Relaxed structures: ScPtSn

The outermost plane of Pt on both faces of a (110) film of ScPtSn was replaced by Ni, Pd or Au. The film has 12 atoms in its cell. They relaxed, at the in-plane lattice that an earlier step gave it.

A (110) film of ScPtSn, about 9 Å thick, relaxed in PBEsol (VASP):
12
Lattice="6.3401 0 0 0 4.4831 0 0 0 19.7189" pbc="T T F"
Sn 6.277 2.242 6.475
Sc 3.232 2.242 6.625
Pt 4.809 0 6.655
Pt 1.576 2.242 8.684
Sn 3.143 0 8.785
Sc 6.323 0 8.765
Sn 6.313 2.242 10.934
Pt 4.746 0 11.035
Sc 3.153 2.242 10.954
Sc 0.062 0 13.094
Pt 1.639 2.242 13.064
Sn 3.107 0 13.244

A (110) film of ScPtSn, about 9 Å thick, with Ni for the outermost Pt, relaxed in PBEsol (VASP):
12
Lattice="6.3401 0 0 0 4.4831 0 0 0 19.771" pbc="T T F"
Sc 3.258 2.242 6.714
Sn 6.127 2.242 6.675
Ni 4.841 0 6.799
Pt 1.591 2.242 8.715
Sn 3.205 0 8.772
Sc 6.339 0 8.772
Sn 0.035 2.242 10.999
Sc 3.169 2.242 10.999
Pt 4.761 0 11.056
Ni 1.671 2.242 12.972
Sc 0.088 0 13.057
Sn 2.957 0 13.096

A (110) film of ScPtSn, about 9 Å thick, with Pd for the outermost Pt, relaxed in PBEsol (VASP):
12
Lattice="6.3401 0 0 0 4.4831 0 0 0 19.771" pbc="T T F"
Sn 6.262 2.242 6.537
Pd 4.804 0 6.643
Sc 3.191 2.242 6.665
Pt 1.586 2.242 8.719
Sc 0.005 0 8.788
Sn 3.173 0 8.794
Sn 0.002 2.242 10.977
Sc 3.175 2.242 10.983
Pt 4.756 0 11.052
Sc 0.021 0 13.106
Pd 1.634 2.242 13.128
Sn 3.092 0 13.234

A (110) film of ScPtSn, about 9 Å thick, with Au for the outermost Pt, relaxed in PBEsol (VASP):
12
Lattice="6.3401 0 0 0 4.4831 0 0 0 19.771" pbc="T T F"
Sn 0.079 2.242 6.371
Au 4.788 0 6.565
Sc 3.114 2.242 6.627
Sc 0 0 8.786
Sn 3.121 0 8.803
Pt 1.579 2.242 8.757
Pt 4.749 0 11.014
Sc 3.17 2.242 10.985
Sn 6.291 2.242 10.968
Sc 6.284 0 13.144
Au 1.618 2.242 13.206
Sn 3.249 0 13.399
